Computed properties of Mg4CaO5 (Immm)

Mg4CaO5 was modelled from Mg4CdO5 (Immm; itself made from MgO by substitution) by replacing Cd by Ca.

We optimised the atoms and lattice with plane-wave LDA in Quantum ESPRESSO, keeping the symmetry. For comparison we relaxed it with the machine-learned potential SevenNet-l3i5+D3(BJ) and PBE+D3 (VASP).

Computing times, on virtual CPUs of a shared server
Method | k-points | One run
LDA (Quantum ESPRESSO) | 9×9×9 | 1.7 min on 6 CPUs
PBE+D3 (VASP) | 9×9×9 | not given
SevenNet-l3i5+D3(BJ) | n/a | 1.5 s on 1 CPU
One run is the wall time to compute the 10-atom cell from scratch, at fixed geometry with those k-points, plus any analysis of its bands, orbitals and charges, which differs between methods.

The crystal is orthorhombic (Immm). Its primitive cell in POSCAR format:
Mg4CaO5
1.0
-3.0082 0 0
0 4.3429 0
1.5041 -2.1714 -7.5813
O Mg Ca
5 4 1
Direct
0.8886 0.3886 0.7773
0.3005 0.8005 0.601
0.6995 0.1995 0.399
0.1114 0.6114 0.2227
0.5 0 0
0.105 0.105 0.21
0.895 0.895 0.79
0.2967 0.2967 0.5934
0.7033 0.7033 0.4066
0.5 0.5 0

Ca has 6 O at 2.17 to 2.26 Å; Mg has 6 O at 2.05 to 2.19 Å.

Property | LDA | SevenNet-l3i5+D3(BJ) | PBE+D3
Band gap (eV) | 4.44 | n/a | 4.18
Formation energy (eV/atom) | −3.064 | −2.821 | −2.799
Volume per atom (Å³) | 9.90 | 10.26 | 10.30
Bulk modulus (GPa) | n/a | 140 | n/a
Harmonic-mean electron mass (m_e) | 0.366 | n/a | 0.348
Harmonic-mean hole mass (m_e) | 0.82 | n/a | 0.83
Shear modulus (GPa) | n/a | 99 | n/a
Debye temperature from elasticity (K) | n/a | 805 | n/a
Highest TO phonon at Γ (cm⁻¹) | n/a | 619 | n/a

In LDA the gap is direct; the valence edge is mainly O p; the conduction edge is mainly Mg s and O s.

At 0 K, LDA in the program VASP finds no imaginary vibration at the zone centre.